Computed properties of AuCdSn2 (P-3m1)

AuCdSn2 was derived from AuInSn2 (P-3m1; itself made from AuSn by substitution) by replacing In by Cd.

How was it computed?
PBE: plane-wave DFT (VASP), gave the structure
PET-OMat-S: machine-learned potential, relaxed for itself

Computing times, on virtual CPUs of a shared server
Method | k-points | One run
PBE (VASP) | 9×9×6 | 69 s on 1 CPU
PET-OMat-S | n/a | under 1 s on 1 CPU
One run is the wall time to compute the 4-atom cell from scratch, at fixed geometry with those k-points, plus any analysis of its bands, orbitals and charges, which differs between methods.

The density of states is a broadened average over interpolated bands, and can be 20% or more from the value at the Fermi level itself. The Fermi velocity is from interpolated bands, which at times puts it 10 to 20% too low.

Where are the atoms?
The crystal is trigonal (P-3m1). Its primitive cell in POSCAR format:
AuCdSn2
1.0
4.5819 0 0
-2.2909 3.968 0
0 0 5.7493
Cd Sn Au
1 2 1
Direct
0 0 0.5
0.6667 0.3333 0.7982
0.3333 0.6667 0.2018
0 0 0

What is known of its stability?
At 0 K, PET-OMat-S finds no imaginary vibration in a supercell of 32 atoms.

What does the calculation predict?
Property | Method and value
Formation energy (eV/atom) | PBE gives −0.094, PET-OMat-S gives −0.097
Volume per atom (Å³) | PBE gives 26.13, PET-OMat-S gives 26.64
Bulk modulus (GPa) | PET-OMat-S gives 41
Density of states at E_F (states/eV per atom) | PBE gives 0.37
Mean Fermi velocity (10⁵ m/s) | PBE gives 8.3

It has no band gap in PBE.